Relaxed structures: Ru4RhNi

Films of Ru4RhNi with (11-20) faces were cut to different thicknesses. Each has the bulk's composition, and bare surfaces. The in-plane lattice was held at the bulk's, and all atoms relaxed.

The (11-20) surface of Ru4RhNi (P3m1), 4.0 Å film, relaxed in r2SCAN:
18
Lattice="12.6253 0 0 0 4.6476 0 0 0 15.6705" pbc="T T F"
Rh 11.518 0.59 6.588
Ru 3.2 0.714 6.587
Ru 1.098 4.005 6.616
Ru 5.324 4.013 6.618
Ru 9.357 3.983 6.646
Ni 7.366 0.661 6.681
Ru 1.14 1.673 7.835
Ru 5.283 1.661 7.835
Ru 9.364 1.678 7.835
Ni 7.331 2.941 7.835
Rh 11.564 2.906 7.835
Ru 3.217 3.037 7.835
Ni 7.366 0.661 8.989
Ru 9.357 3.983 9.025
Rh 11.518 0.59 9.083
Ru 3.2 0.714 9.083
Ru 1.098 4.005 9.055
Ru 5.324 4.013 9.053

The (11-20) surface of Ru4RhNi (P3m1), 4.0 Å film, relaxed in PBEsol:
18
Lattice="12.5866 0 0 0 4.6254 0 0 0 15.6705" pbc="T T F"
Rh 11.492 0.622 6.585
Ru 3.186 0.728 6.593
Ru 1.088 3.981 6.617
Ru 5.299 3.976 6.628
Ni 7.341 0.64 6.691
Ru 9.342 3.95 6.652
Ru 9.361 1.649 7.835
Ru 1.126 1.656 7.835
Ru 5.259 1.652 7.835
Ni 7.318 2.91 7.835
Rh 11.527 2.935 7.835
Ru 3.191 3.034 7.835
Ni 7.341 0.64 8.979
Ru 9.342 3.95 9.018
Ru 5.299 3.976 9.043
Rh 11.492 0.622 9.086
Ru 3.186 0.728 9.078
Ru 1.088 3.981 9.053

The (11-20) surface of Ru4RhNi (P3m1), 5.3 Å film, spin-polarized, relaxed in r2SCAN (doubtful):
24
Lattice="12.6253 0 0 0 4.6476 0 0 0 17.0057" pbc="T T F"
Rh 11.524 0.749 6.527
Ru 3.197 0.766 6.591
Ru 5.3 3.919 6.587
Ru 9.408 3.921 6.603
Ru 1.073 3.977 6.596
Ni 7.363 0.647 6.813
Ru 1.08 1.62 7.822
Ru 5.294 1.583 7.844
Ni 7.364 2.998 7.789
Ru 3.195 3.07 7.805
Rh 11.543 3.056 7.791
Ru 9.412 1.579 7.854
Ru 3.195 0.747 9.201
Ni 7.364 0.674 9.217
Rh 11.543 0.732 9.214
Ru 1.08 3.943 9.184
Ru 5.294 3.907 9.162
Ru 9.412 3.903 9.152
Ni 7.363 2.971 10.193
Ru 5.3 1.596 10.419
Ru 9.408 1.597 10.403
Ru 1.073 1.653 10.41
Ru 3.197 3.09 10.415
Rh 11.524 3.072 10.478

The (11-20) surface of Ru4RhNi (P3m1), 5.3 Å film, spin-polarized, relaxed in PBEsol:
24
Lattice="12.5866 0 0 0 4.6254 0 0 0 17.0057" pbc="T T F"
Rh 11.492 0.739 6.53
Ru 3.193 0.7 6.605
Ru 5.276 3.932 6.626
Ru 1.089 3.965 6.617
Ru 9.362 3.923 6.67
Ni 7.33 0.653 6.788
Ru 1.065 1.615 7.829
Ru 9.395 1.596 7.815
Ru 3.179 3.024 7.814
Ni 7.347 2.954 7.825
Rh 11.513 3.049 7.812
Ru 5.279 1.602 7.854
Ni 7.347 0.642 9.181
Ru 3.179 0.711 9.191
Rh 11.513 0.737 9.194
Ru 1.065 3.928 9.177
Ru 5.279 3.915 9.152
Ru 9.395 3.908 9.191
Ni 7.33 2.965 10.217
Ru 9.362 1.61 10.335
Ru 5.276 1.619 10.38
Ru 1.089 1.652 10.389
Ru 3.193 3.012 10.4
Rh 11.492 3.052 10.476

The (11-20) surface of Ru4RhNi (P3m1), 6.7 Å film, relaxed in r2SCAN:
30
Lattice="12.6253 0 0 0 4.6476 0 0 0 18.341" pbc="T T F"
Rh 11.535 0.758 6.544
Ru 3.19 0.782 6.559
Ru 5.314 3.924 6.616
Ru 1.118 3.968 6.594
Ru 9.357 3.932 6.673
Ni 7.351 0.634 6.816
Ru 1.087 1.647 7.802
Ru 5.267 1.595 7.809
Ru 9.422 1.597 7.797
Ru 3.208 3.082 7.804
Rh 11.55 3.074 7.789
Ni 7.35 2.944 7.89
Ni 7.375 0.692 9.17
Ru 3.183 0.786 9.17
Rh 11.545 0.765 9.17
Ru 9.387 3.828 9.17
Ru 1.107 3.9 9.17
Ru 5.283 3.871 9.17
Ru 1.087 1.647 10.539
Ru 5.267 1.595 10.532
Ru 9.422 1.597 10.544
Ni 7.35 2.944 10.451
Ru 3.208 3.082 10.537
Rh 11.55 3.074 10.552
Ni 7.351 0.634 11.525
Ru 5.314 3.924 11.725
Ru 9.357 3.932 11.668
Ru 1.118 3.968 11.747
Ru 3.19 0.782 11.782
Rh 11.535 0.758 11.797

The (11-20) surface of Ru4RhNi (P3m1), 6.7 Å film, relaxed in PBEsol:
30
Lattice="12.5866 0 0 0 4.6254 0 0 0 18.341" pbc="T T F"
Ru 3.18 0.782 6.569
Rh 11.504 0.756 6.558
Ru 1.108 3.931 6.601
Ru 5.293 3.901 6.627
Ru 9.337 3.908 6.679
Ni 7.33 0.645 6.811
Ru 1.082 1.626 7.812
Ru 5.252 1.586 7.82
Ru 9.395 1.586 7.809
Ru 3.193 3.071 7.813
Rh 11.516 3.059 7.798
Ni 7.327 2.943 7.892
Ni 7.349 0.703 9.17
Ru 3.174 0.782 9.17
Rh 11.511 0.762 9.17
Ru 9.368 3.819 9.17
Ru 1.098 3.876 9.17
Ru 5.267 3.856 9.17
Ni 7.327 2.943 10.449
Ru 1.082 1.626 10.529
Ru 5.252 1.586 10.521
Ru 9.395 1.586 10.532
Ru 3.193 3.071 10.528
Rh 11.516 3.059 10.543
Ni 7.33 0.645 11.53
Ru 1.108 3.931 11.74
Ru 5.293 3.901 11.714
Ru 9.337 3.908 11.662
Ru 3.18 0.782 11.772
Rh 11.504 0.756 11.783

The (11-20) surface of Ru4RhNi (P3m1), 8.0 Å film, relaxed in r2SCAN:
36
Lattice="12.6253 0 0 0 4.6476 0 0 0 19.6762" pbc="T T F"
Rh 11.533 0.742 6.543
Ru 3.211 0.807 6.536
Ru 1.123 3.932 6.585
Ru 5.299 3.91 6.591
Ru 9.352 3.899 6.688
Ni 7.336 0.62 6.871
Ru 1.112 1.628 7.787
Ru 5.267 1.602 7.834
Ru 9.406 1.601 7.797
Ru 3.21 3.089 7.811
Rh 11.553 3.059 7.797
Ni 7.344 2.955 7.903
Ru 3.193 0.795 9.148
Rh 11.537 0.775 9.134
Ru 1.095 3.905 9.144
Ru 5.286 3.906 9.147
Ni 7.373 0.731 9.231
Ru 9.397 3.872 9.171
Ni 7.373 3.055 10.446
Ru 9.397 1.548 10.505
Ru 1.095 1.581 10.532
Ru 5.286 1.582 10.529
Ru 3.193 3.119 10.528
Rh 11.537 3.099 10.543
Ni 7.344 0.631 11.773
Ru 5.267 3.926 11.843
Rh 11.553 0.735 11.879
Ru 3.21 0.766 11.866
Ru 9.406 3.925 11.88
Ru 1.112 3.952 11.889
Ni 7.336 2.944 12.805
Ru 9.352 1.575 12.988
Ru 1.123 1.608 13.091
Ru 5.299 1.586 13.085
Ru 3.211 3.131 13.14
Rh 11.533 3.066 13.133

The (11-20) surface of Ru4RhNi (P3m1), 8.0 Å film, relaxed in PBEsol:
36
Lattice="12.5866 0 0 0 4.6254 0 0 0 19.6762" pbc="T T F"
Rh 11.5 0.748 6.557
Ru 3.197 0.801 6.554
Ru 1.108 3.903 6.595
Ru 5.282 3.887 6.607
Ru 9.334 3.878 6.691
Ni 7.32 0.629 6.871
Ru 1.102 1.611 7.803
Ru 5.252 1.589 7.844
Ru 9.384 1.59 7.818
Ru 3.195 3.076 7.819
Rh 11.516 3.051 7.809
Ni 7.324 2.949 7.905
Rh 11.504 0.771 9.145
Ru 1.089 3.883 9.149
Ni 7.347 0.733 9.233
Ru 3.182 0.79 9.153
Ru 5.269 3.884 9.152
Ru 9.374 3.855 9.171
Ni 7.347 3.046 10.443
Ru 9.374 1.542 10.505
Ru 1.089 1.57 10.527
Ru 5.269 1.571 10.524
Ru 3.182 3.102 10.523
Rh 11.504 3.084 10.531
Ni 7.324 0.637 11.772
Ru 5.252 3.902 11.832
Rh 11.516 0.738 11.867
Ru 3.195 0.764 11.857
Ru 1.102 3.924 11.874
Ru 9.384 3.902 11.858
Ni 7.32 2.942 12.806
Ru 9.334 1.565 12.985
Ru 1.108 1.59 13.081
Ru 5.282 1.574 13.069
Ru 3.197 3.114 13.123
Rh 11.5 3.061 13.119
